Relaxed structures: ZrTiO4

In ZrTiO4, every Ti atom was replaced by Ge, Nb or Hf. Each began in the structure of ZrTiO4, and the atoms and the lattice relaxed within its symmetry.

ZrTiO4 (P4/mmm), unstable to distortion according to a learned potential, relaxed in PBE:
{"group": "P4/mmm", "cell": {"a": 3.522, "c": 4.987}, "sites": [["O", "4i", 0, 0.5, 0.2408], ["Ti", "1a", 0, 0, 0], ["Zr", "1d", 0.5, 0.5, 0.5]]}

ZrTiO4 (P4/mmm), unstable to distortion according to a learned potential, relaxed in r2SCAN:
{"group": "P4/mmm", "cell": {"a": 3.499, "c": 4.956}, "sites": [["O", "4i", 0, 0.5, 0.2403], ["Ti", "1a", 0, 0, 0], ["Zr", "1d", 0.5, 0.5, 0.5]]}

ZrGeO4 (P4/mmm), unstable to distortion according to a learned potential, relaxed in PBE:
{"group": "P4/mmm", "cell": {"a": 3.536, "c": 5.009}, "sites": [["Ge", "1a", 0, 0, 0], ["O", "4i", 0, 0.5, 0.2401], ["Zr", "1d", 0.5, 0.5, 0.5]]}

ZrGeO4 (P4/mmm), unstable to distortion according to a learned potential, relaxed in r2SCAN:
{"group": "P4/mmm", "cell": {"a": 3.494, "c": 4.963}, "sites": [["Ge", "1a", 0, 0, 0], ["O", "4i", 0, 0.5, 0.2378], ["Zr", "1d", 0.5, 0.5, 0.5]]}

ZrNbO4 (P4/mmm), unstable to distortion according to a learned potential, relaxed in PBE:
{"group": "P4/mmm", "cell": {"a": 3.588, "c": 5.028}, "sites": [["Nb", "1a", 0, 0, 0], ["O", "4i", 0, 0.5, 0.2448], ["Zr", "1d", 0.5, 0.5, 0.5]]}

ZrNbO4 (P4/mmm), unstable to distortion according to a learned potential, relaxed in r2SCAN:
{"group": "P4/mmm", "cell": {"a": 3.569, "c": 5.0}, "sites": [["Nb", "1a", 0, 0, 0], ["O", "4i", 0, 0.5, 0.2447], ["Zr", "1d", 0.5, 0.5, 0.5]]}

ZrHfO4 (P4/mmm), unstable to distortion according to a learned potential, relaxed in PBE:
{"group": "P4/mmm", "cell": {"a": 3.611, "c": 5.107}, "sites": [["Hf", "1a", 0, 0, 0], ["O", "4i", 0, 0.5, 0.2489], ["Zr", "1d", 0.5, 0.5, 0.5]]}

ZrHfO4 (P4/mmm), unstable to distortion according to a learned potential, relaxed in r2SCAN:
{"group": "P4/mmm", "cell": {"a": 3.588, "c": 5.074}, "sites": [["Hf", "1a", 0, 0, 0], ["O", "4i", 0, 0.5, 0.2485], ["Zr", "1d", 0.5, 0.5, 0.5]]}

ZrHfO4 (P4/mmm), held on the lattice of ZrTiO4, relaxed in PBE:
{"group": "P4/mmm", "cell": {"a": 3.522, "c": 4.987}, "sites": [["Hf", "1a", 0, 0, 0], ["O", "4i", 0, 0.5, 0.2491], ["Zr", "1d", 0.5, 0.5, 0.5]]}

ZrHfO4 (P4/mmm), held on the lattice of ZrTiO4, relaxed in r2SCAN:
{"group": "P4/mmm", "cell": {"a": 3.499, "c": 4.956}, "sites": [["Hf", "1a", 0, 0, 0], ["O", "4i", 0, 0.5, 0.2486], ["Zr", "1d", 0.5, 0.5, 0.5]]}
